Relaxed structures: K2SnCl6

In K2SnCl6, every Cl atom was replaced by F, Br or I. Each began in the structure of K2SnCl6, and the atoms and the lattice relaxed within its symmetry.

K2SnI6 (Fm-3m), unstable to distortion according to a learned potential, relaxed in PBEsol (VASP):
{"group": "Fm-3m", "cell": {"a": 11.403}, "sites": [["I", "24e", 0, 0, 0.2508], ["K", "8c", 0.25, 0.25, 0.25], ["Sn", "4a", 0, 0, 0]]}

K2SnBr6 (Fm-3m), held on the lattice of K2SnCl6, relaxed in r2SCAN (VASP):
{"group": "Fm-3m", "cell": {"a": 10.004}, "sites": [["Br", "24e", 0, 0, 0.256], ["K", "8c", 0.25, 0.25, 0.25], ["Sn", "4a", 0, 0, 0]]}

K2SnBr6 (Fm-3m), held on the lattice of K2SnCl6, relaxed in PBEsol (VASP):
{"group": "Fm-3m", "cell": {"a": 9.952}, "sites": [["Br", "24e", 0, 0, 0.2576], ["K", "8c", 0.25, 0.25, 0.25], ["Sn", "4a", 0, 0, 0]]}
